Relaxed structures: W3MoO12

In W3MoO12, one O atom in 24 (site 5 of 5) was replaced by N or F. All runs used one cell of 32 atoms, in which the atoms and the lattice relaxed.

F substituting for O (site 5 of 5) in W3MoO12 (Pmm2), 1 in 24, relaxed in PBE (Quantum ESPRESSO) (doubtful):
{"group": "Amm2", "cell": {"a": 10.697, "b": 10.715, "c": 8.025}, "sites": [["F", "2b", 0.5, 0, 0.0005], ["Mo", "2a", 0, 0, 0.2892], ["Mo", "2a", 0, 0, 0.7894], ["O", "2a", 0, 0, 0.003], ["O", "2a", 0, 0, 0.5027], ["O", "2b", 0.5, 0, 0.5071], ["O", "8f", 0.1247, 0.1246, 0.2504], ["O", "8f", 0.1248, 0.1251, 0.7516], ["O", "8f", 0.2516, 0.2485, 0.4976], ["O", "8f", 0.3757, 0.1244, 0.7533], ["O", "8f", 0.376, 0.1238, 0.2491], ["W", "2b", 0.5, 0, 0.2795], ["W", "2b", 0.5, 0, 0.7506], ["W", "8f", 0.2469, 0.2493, 0.2175]]}
